Relaxed structures: SiGe

Biaxial strain was applied to SiGe in the (11-20) plane. Positive strain is tensile. Indices refer to the conventional cell of the ordered crystal (R3m). On the cubic axes of the simpler crystal in which Si and Ge aren't told apart, (11-20) is of the type {110}. The atoms and the rest of the lattice relaxed, so that the only stress is the imposed one.

SiGe (R3m), relaxed in PBEsol:
{"group": "R3m", "cell": {"a": 3.922, "c": 38.381}, "sites": [["Ge", "3a", 0, 0, 0.3767], ["Ge", "3a", 0, 0, 0.6239], ["Ge", "3a", 0, 0, 0.6877], ["Ge", "3a", 0, 0, 0.8741], ["Si", "3a", 0, 0, 0.1253], ["Si", "3a", 0, 0, 0.1866], ["Si", "3a", 0, 0, 0.4392], ["Si", "3a", 0, 0, 0.9366]]}

SiGe (R3m), -0.5% biaxial strain in the (11-20) plane, relaxed in PBEsol:
{"group": "Cm", "cell": {"a": 6.759, "b": 3.932, "c": 12.928, "beta": 100.04}, "sites": [["Ge", "2a", 0.1237, 0.5, 0.8701], ["Ge", "2a", 0.1264, 0, 0.3779], ["Ge", "2a", 0.3118, 0, 0.9367], ["Ge", "2a", 0.3766, 0, 0.1285], ["Si", "2a", 0.0604, 0.5, 0.6822], ["Si", "2a", 0.0631, 0, 0.1901], ["Si", "2a", 0.3131, 0.5, 0.4402], ["Si", "2a", 0.375, 0.5, 0.6242]]}

SiGe (R3m), +0.5% biaxial strain in the (11-20) plane, relaxed in PBEsol:
{"group": "Cm", "cell": {"a": 6.827, "b": 3.913, "c": 13.058, "beta": 100.04}, "sites": [["Ge", "2a", 0.123, 0.5, 0.8698], ["Ge", "2a", 0.1255, 0, 0.3777], ["Ge", "2a", 0.3127, 0, 0.9369], ["Ge", "2a", 0.3757, 0, 0.1283], ["Si", "2a", 0.0612, 0.5, 0.6825], ["Si", "2a", 0.0637, 0, 0.1904], ["Si", "2a", 0.3138, 0.5, 0.4404], ["Si", "2a", 0.3744, 0.5, 0.6239]]}

SiGe (R3m), +1% biaxial strain in the (11-20) plane, relaxed in PBEsol:
{"group": "Cm", "cell": {"a": 6.861, "b": 3.904, "c": 13.123, "beta": 100.04}, "sites": [["Ge", "2a", 0.1247, 0.5, 0.8718], ["Ge", "2a", 0.1869, 0.5, 0.0631], ["Ge", "2a", 0.3748, 0.5, 0.6224], ["Ge", "2a", 0.3773, 0, 0.1303], ["Si", "2a", 0.1258, 0, 0.3762], ["Si", "2a", 0.1859, 0, 0.5594], ["Si", "2a", 0.436, 0.5, 0.8094], ["Si", "2a", 0.4385, 0, 0.3174]]}

SiGe (R3m), +1% biaxial strain in the (11-20) plane, other dimensions held, relaxed in PBEsol:
{"group": "Cm", "cell": {"a": 6.861, "b": 3.922, "c": 13.123, "beta": 100.04}, "sites": [["Ge", "2a", 0.1229, 0.5, 0.8698], ["Ge", "2a", 0.1254, 0, 0.3777], ["Ge", "2a", 0.3128, 0, 0.9369], ["Ge", "2a", 0.3756, 0, 0.1283], ["Si", "2a", 0.0613, 0.5, 0.6825], ["Si", "2a", 0.0638, 0, 0.1905], ["Si", "2a", 0.3139, 0.5, 0.4405], ["Si", "2a", 0.3743, 0.5, 0.6238]]}
